Computed properties of MgCo2O3 (P3m1)

MgCo2O3 was derived from MgZn2O3 (P3m1; itself made from ZnO by substitution) by replacing Zn by Co.

How was it computed?
PBE: plane-wave DFT (our DFT code), gave the structure
LDA+U: local-orbital DFT (SIESTA; U = 4 eV on Co 3d), relaxed for itself
CHGNet 0.3.0: machine-learned potential, relaxed for itself

Computing times, on virtual CPUs of a shared Intel Xeon (Granite Rapids) server
Method | k-points | One run
PBE (our DFT code) | 8×8×3 | 65 s on 1 CPU
LDA+U (SIESTA) | 8×8×3 | not given
r2SCANh (VASP) | 5×5×2 | not given
CHGNet 0.3.0 | n/a | 1 s on 1 CPU
One run is the wall time to compute the 6-atom cell from scratch, at fixed geometry with those k-points, plus any analysis of its bands, orbitals and charges, which differs between methods.

Bulk MgCo2O3 was computed with parallel spins. At its relaxed geometry under PBE, the lower of two antiparallel starts ends about 85 meV per magnetic atom lower, so the moment, gap and stability given are not the ground state's.

Where are the atoms?
The crystal is trigonal, P3m1 (No. 156), with a = 3.240 Å, c = 7.783 Å. Its sites are O 1c (2/3, 1/3, 0.080), 1b (1/3, 2/3, 0.411), 1a (0, 0, 0.749); Mg 1b (1/3, 2/3, 0.671); Co 1a (0, 0, 0.007), 1c (2/3, 1/3, 0.332). Mg has 4 O at 1.96 to 2.03 Å; Co has 4 O at 1.95 to 2.01 Å.

What does the calculation predict?
Property | PBE | LDA+U | CHGNet 0.3.0
Band gap (eV) | 0.00 | 0.83 | n/a
Formation energy (eV/atom) | −1.274 | n/a | n/a
Spin moment per atom (μB) | 0.99 | 1.00 | n/a
Volume per atom (Å³) | 11.79 | 11.56 | 12.27
Bulk modulus (GPa) | 121 | n/a | 97
Harmonic-mean electron mass (m_e) | n/a | 0.239 | n/a
Shear modulus (GPa) | 27 | n/a | 22
Debye temperature from elasticity (K) | 363 | n/a | 328

It has no band gap in PBE.

What is known of its stability?
At 0 K, PBE finds no imaginary vibration at the zone centre.